Tetragonal K2MgGeSe4 from first principles

The starting structure is a calculated one, made by putting other elements into a structure from the Materials Project or the Crystallography Open Database and relaxing it with the learned potential PET-OMat.

Method
We optimised the atoms and lattice with plane-wave r2SCAN in our DFT code, keeping the symmetry. We then ran the hybrid HSE06 (our DFT code) on the result. For comparison we relaxed it with PBEsol (our DFT code) and the machine-learned potential SevenNet-0.

Computing times, on virtual CPUs of a shared AMD EPYC server
Method | k-points | One run
r2SCAN (our DFT code) | 5×5×5 | 63 s on 1 CPU
PBEsol (our DFT code) | 5×5×5 | 28 s on 1 CPU
r2SCAN+D3(BJ) (our DFT code) | 5×5×5 | 37 s on 1 CPU
LMBJ (VASP) | 5×5×5 | not given
HSE06 (our DFT code) | 3×3×3 | 68 s on 1 CPU
RS-DDH (our DFT code) | 3×3×3 | 67 s on 1 CPU
SevenNet-0 | n/a | under 1 s on 1 CPU
One run is the wall time to compute the 8-atom cell from scratch, at fixed geometry with those k-points, plus any analysis of its bands, orbitals and charges, which differs between methods. One run of RS-DDH (our DFT code) leaves out the run for its permittivity.

Properties
Band gap (eV): r2SCAN gives 2.40, HSE06 gives 2.96, PBEsol gives 1.85
Formation energy (eV/atom): r2SCAN gives −1.137, PBEsol gives −0.952, SevenNet-0 gives −0.978
Volume per atom (Å³): r2SCAN gives 27.16, PBEsol gives 26.19, SevenNet-0 gives 28.42
Mean static permittivity: r2SCAN gives 7.9, PBEsol gives 8.9
Bulk modulus (GPa): PBEsol gives 24, SevenNet-0 gives 17
Harmonic-mean electron mass (m_e): r2SCAN gives 0.580, PBEsol gives 0.503
Long-wavelength refractive index: r2SCAN gives 2.16, PBEsol gives 2.34

In r2SCAN the valence edge is mainly Se p; the conduction edge is mainly Se p and Ge s.

Stability
At 0 K, r2SCAN finds no imaginary vibration at the zone centre.

Structure
The crystal is tetragonal (I-42m). Its primitive cell in extended XYZ format, in Å:
8
Lattice="-6.6096 0.0325 0 3.2109 -5.7774 0 1.6994 2.8724 5.7052" pbc="T T T"
Mg 0 0 0
K 2.455 -1.452 2.853
K -2.455 1.452 2.853
Ge -1.699 -2.872 0
Se -2.532 -0.641 0
Se -2.461 -4.16 1.853
Se 0.657 -2.528 0
Se -0.762 -1.288 3.852

Mg has 4 Se at 2.61 Å; Ge has 4 Se at 2.38 Å.